Orthorhombic SrPb2Te2Se from first principles

SrPb2Te2Se was modelled from SrPb2Te3 (Immm) by replacing 33.3% of the Te by Se in an ordered pattern.

Structure relaxed by PBEsol in the program VASP. Also run on that structure: the hybrid HSE06 (VASP). Relaxed separately: the machine-learned potential PET-MAD-S 1.6 and r2SCAN (VASP).

Computing times, on virtual CPUs of a shared Intel Xeon server
Method | k-points | One run
PBEsol (VASP) | 6×6×6 | 2.1 min on 1 CPU
r2SCAN (VASP) | 6×6×6 | 2.3 min on 2 CPUs
mTASK (VASP) | 6×6×6 | 5.3 min on 1 CPU
HSE06 (VASP) | 3×3×3 | 1.9 min on 8 CPUs
RS-DDH (VASP) | 3×3×3 | 77 s on 8 CPUs
PET-MAD-S 1.6 | n/a | under 1 s on 1 CPU
One run is the wall time to compute the 6-atom cell from scratch, at fixed geometry with those k-points, plus any analysis of its bands, orbitals and charges, which differs between methods. One run of RS-DDH (VASP) leaves out the run for its permittivity.

Spin-orbit coupling is left out of the properties listed below, though the crystal holds Pb and Te.

The crystal is orthorhombic (Immm). Its primitive cell in POSCAR format:
SrPb2Te2Se
1.0
-4.518 0 0
0 6.3775 0
2.259 -3.1888 -6.7884
Sr Se Te Pb
1 1 2 2
Direct
0 0 0
0 0.5 0
0.3259 0.8259 0.6518
0.6741 0.1741 0.3482
0.6556 0.6556 0.3113
0.3444 0.3444 0.6887

Sr has 2 Se at 3.19 and 4 Te at 3.27 Å.

At 0 K, PBEsol finds no imaginary vibration at the zone centre. Its PBEsol energy of mixing from SrPb2Te3 and SrPb2Se3 in the Immm structure is +13 meV/atom.

Property | PBEsol | HSE06 | PET-MAD-S 1.6 | r2SCAN
Band gap (eV) | 1.03 | 1.53 | n/a | 1.45
Formation energy (eV/atom) | −0.878 | n/a | −1.087 | −1.071
Volume per atom (Å³) | 32.60 | n/a | 33.85 | 33.95
Bulk modulus (GPa) | 44 | n/a | 42 | 42
Harmonic-mean electron mass (m_e) | 0.174 | n/a | n/a | n/a
Harmonic-mean hole mass (m_e) | 0.18 | n/a | n/a | n/a
Shear modulus (GPa) | 23 | n/a | 22 | 23
Debye temperature from elasticity (K) | 188 | n/a | 184 | 189

In PBEsol the gap is indirect; the valence edge is mainly Te p and Pb s; the conduction edge is mainly Pb p. mTASK in the program VASP disagrees on the band gap, giving 2.04 eV.